Crystal record: CoIn2 (Fm-3m)

This crystal was built from PdIn2 (Fm-3m; itself a constructed crystal) by replacing Pd by Co.

How was it computed?
Our DFT code relaxed the cell in r2SCAN, with our DFT code's soft PAW datasets, plane waves to 500 eV, Gaussian smearing of 0.1 eV. A copy was also relaxed with the hybrid HSE06 (our DFT code) and PBEsol (our DFT code).

Computing times, on virtual CPUs of a shared Intel Xeon server
Method | k-points | One run
r2SCAN (our DFT code) | 10×10×10 | 52 s on 1 CPU
PBEsol (our DFT code) | 10×10×10 | 30 s on 1 CPU
SCAN (VASP) | 10×10×10 | not given
OFR2 (VASP) | 10×10×10 | not given
HSE06 (our DFT code) | 8×8×8 | 78 s on 2 CPUs
RPA@r2SCAN (VASP) | n/a | not given
PBEsol+DMFT (w2dynamics) | 18×18×18 | not given
One run is the wall time to compute the 3-atom cell from scratch, at fixed geometry with those k-points, plus any analysis of its bands, orbitals and charges, which differs between methods. The RPA's time for a cell covers about twenty starts of its program, on the primitive cell and several k-meshes, which count as one run. DMFT's k-points and times are for primitive cells, which can have fewer atoms, and one run covers its bands and all the iterations of its loop.

The properties listed below are for a state with no moment on Co. HSE06 tends to make a metal's bands too wide and its moments too large, so a GGA is often nearer to measurement. The density of states is a broadened average over interpolated bands, and can be 20% or more from the value at the Fermi level itself. A review of the runs doubts the bulk modulus, shear modulus, formation energy, density of states and volume per atom from HSE06 (our DFT code), SCAN (VASP) and r2SCAN (our DFT code), as a missing or small moment may come from starting with too little spin, or none.

Where are the atoms?
data_CoIn2
_symmetry_space_group_name_H-M 'Fm-3m'
_symmetry_Int_Tables_number 225
_cell_length_a 6.145
_cell_length_b 6.145
_cell_length_c 6.145
_cell_angle_alpha 90
_cell_angle_beta 90
_cell_angle_gamma 90
loop_
_atom_site_label
_atom_site_fract_x
_atom_site_fract_y
_atom_site_fract_z
Co1 0 0 0
In1 0.25 0.25 0.25

What is known of its stability?
At 0 K, PBEsol finds no imaginary vibration at the zone centre. In r2SCAN it is unstable against its elements. The RPA's numerical error is about 5 meV per atom in a crystal with a clear gap and 15 in one without, or at times three times that, so it doesn't resolve smaller differences. Its formation energies count from magnetic elements whose own energies can be 0.1 to 0.2 eV per atom off. In RPA@r2SCAN (VASP), at the r2SCAN geometry, this crystal's formation energy from the elements is 0.092 eV/atom.

What does the calculation predict?
Formation energy (eV/atom): r2SCAN gives 0.140, HSE06 gives 0.312, PBEsol gives 0.079
Volume per atom (Å³): r2SCAN gives 19.34, HSE06 gives 19.23, PBEsol gives 18.99
Bulk modulus (GPa): r2SCAN gives 97, HSE06 gives 96, PBEsol gives 99
Density of states at E_F (states/eV per atom): r2SCAN gives 0.78, HSE06 gives 0.55, PBEsol gives 0.78
Shear modulus (GPa): r2SCAN gives 41, HSE06 gives 45, PBEsol gives 40

It has no band gap in r2SCAN, and the states at the Fermi level are mainly Co d and In p. It has none in HSE06 either. Dynamical mean-field theory (PBEsol+DMFT in w2dynamics; U = 7.3 eV and J = 0.88 eV on Co d) describes the paramagnet at 600 K. Such results depend on U and J. The paramagnet is a Fermi liquid. It has a mass enhancement of 1.5 and no large unscreened d moment.

What has been measured?
A sample of this composition has been made, with a cell that fits C2/c (Gulay et al., 2022).